Ge2MnSe4 (R-3m)

The starting structure is a calculated one from the Alexandria database (agm006022271).

r2SCAN+rVV10: meta-GGA DFT, gave the structure
HSE06: hybrid DFT, at the r2SCAN+rVV10 geometry
rVV10: plane-wave DFT, relaxed for itself

Computing times, on virtual CPUs of a shared AMD EPYC server
Method | k-points | One run
r2SCAN+rVV10 | 12×12×12 | 3.4 min on 2 CPUs
rVV10 | 12×12×12 | 2.6 min on 2 CPUs
r2SCAN | 12×12×12 | 2.4 min on 2 CPUs
HSE06 | 10×10×10 | 1.8 min on 16 CPUs
HSE12s | 7×7×7 | 69 s on 16 CPUs
PBEsol+DMFT (w2dynamics) | 10×10×10 | not given
One run is the wall time to compute the 7-atom cell from scratch, at fixed geometry with those k-points, plus any analysis of its bands, orbitals and charges, which differs between methods. DMFT's k-points and times are for primitive cells, which can have fewer atoms, and one run covers its bands and all the iterations of its loop.

r2SCAN+rVV10 tends to overstate a metal's moments. The formation energy's elemental references include antiferromagnetic fcc Mn. HSE06 tends to make a metal's bands too wide and its moments too large, so a GGA is often nearer to measurement. The density of states is a broadened average over interpolated bands, and can be 20% or more from the value at the Fermi level itself. Bulk Ge2MnSe4 was computed with parallel spins. At its relaxed geometry under rVV10, the lower of two antiparallel starts ends within 15 meV per magnetic atom, so the true order is left open. That test may not hold for r2SCAN+rVV10, which finds much larger moments. The k-mesh alone can make changes of about 3% in the density of states, so its trend here is hardly resolved.

Property | r2SCAN+rVV10 | HSE06 | rVV10
Formation energy (eV/atom) | −0.434 | n/a | −0.323
Spin moment per atom (μB) | 0.51 | 0.54 | 0.44
Volume per atom (Å³) | 21.94 | n/a | 23.41
Bulk modulus (GPa) | n/a | n/a | 31
Density of states at E_F (states/eV per atom) | 0.38 | 0.27 | 0.51
Shear modulus (GPa) | n/a | n/a | 16

It has no band gap in r2SCAN+rVV10. It has none in HSE06 either. Dynamical mean-field theory (PBEsol+DMFT in w2dynamics; U = 6 eV and J = 0.76 eV on Mn d; a static U of 3 eV on Se p) describes the paramagnet at 600 K. Such results depend on U and J, and some true Mott insulators stay metals. The paramagnet is a bad metal, in which d electrons of Mn scatter too strongly to form quasiparticles, so it has no mass enhancement. It has unscreened d moments of up to 3.9 μB.

At 0 K, r2SCAN+rVV10 finds no imaginary vibration at the zone centre.

The crystal is trigonal (R-3m). Its primitive cell in POSCAR format:
Ge2MnSe4
1.0
1.8552 3.2133 0
-1.8552 3.2133 0
0 -2.1422 12.8803
Mn Ge Se
1 2 4
Direct
0 0 0
0.2426 0.2426 0.7277
0.7574 0.7574 0.2723
0.1264 0.1264 0.3793
0.8736 0.8736 0.6207
0.3699 0.3699 0.1098
0.6301 0.6301 0.8902